Relaxed structures: RbCdInCl6

In RbCdInCl6, every Cl atom was replaced by F, Br or I. Each began in the structure of RbCdInCl6, and the atoms and the lattice relaxed within its symmetry.

RbCdInCl6 (P312), relaxed in r2SCAN+D3(BJ)-ATM:
{"group": "P312", "cell": {"a": 6.691, "c": 7.179}, "sites": [["Cd", "1d", "1/3", "2/3", 0.5], ["Cl", "6l", 0.375, 0.0113, 0.7051], ["In", "1f", "2/3", "1/3", 0.5], ["Rb", "1a", 0, 0, 0]]}

RbCdInF6 (P312), relaxed in PBEsol (doubtful: two programs disagree under PBEsol):
{"group": "P312", "cell": {"a": 5.828, "c": 5.872}, "sites": [["Cd", "1d", "1/3", "2/3", 0.5], ["F", "6l", 0.386, 0.0184, 0.6968], ["In", "1f", "2/3", "1/3", 0.5], ["Rb", "1a", 0, 0, 0]]}

RbCdInF6 (P312), relaxed in r2SCAN+D3(BJ)-ATM:
{"group": "P312", "cell": {"a": 5.831, "c": 5.783}, "sites": [["Cd", "1d", "1/3", "2/3", 0.5], ["F", "6l", 0.387, 0.019, 0.6988], ["In", "1f", "2/3", "1/3", 0.5], ["Rb", "1a", 0, 0, 0]]}

RbCdInI6 (P312), relaxed in r2SCAN+D3(BJ)-ATM:
{"group": "P312", "cell": {"a": 7.613, "c": 7.965}, "sites": [["Cd", "1d", "1/3", "2/3", 0.5], ["I", "6l", 0.3698, 0.0058, 0.7147], ["In", "1f", "2/3", "1/3", 0.5], ["Rb", "1a", 0, 0, 0]]}

RbCdInBr6 (P312), held on the lattice of RbCdInCl6, relaxed in r2SCAN:
{"group": "P312", "cell": {"a": 6.712, "c": 7.311}, "sites": [["Br", "6l", 0.3652, 0.007, 0.7195], ["Cd", "1d", "1/3", "2/3", 0.5], ["In", "1f", "2/3", "1/3", 0.5], ["Rb", "1a", 0, 0, 0]]}

RbCdInBr6 (P312), held on the lattice of RbCdInCl6, relaxed in PBEsol:
{"group": "P312", "cell": {"a": 6.674, "c": 7.242}, "sites": [["Br", "6l", 0.3664, 0.0059, 0.7215], ["Cd", "1d", "1/3", "2/3", 0.5], ["In", "1f", "2/3", "1/3", 0.5], ["Rb", "1a", 0, 0, 0]]}

RbCdInBr6 (P312), held on the lattice of RbCdInCl6, relaxed in r2SCAN+D3(BJ)-ATM:
{"group": "P312", "cell": {"a": 6.692, "c": 7.176}, "sites": [["Br", "6l", 0.3679, 0.0067, 0.7244], ["Cd", "1d", "1/3", "2/3", 0.5], ["In", "1f", "2/3", "1/3", 0.5], ["Rb", "1a", 0, 0, 0]]}
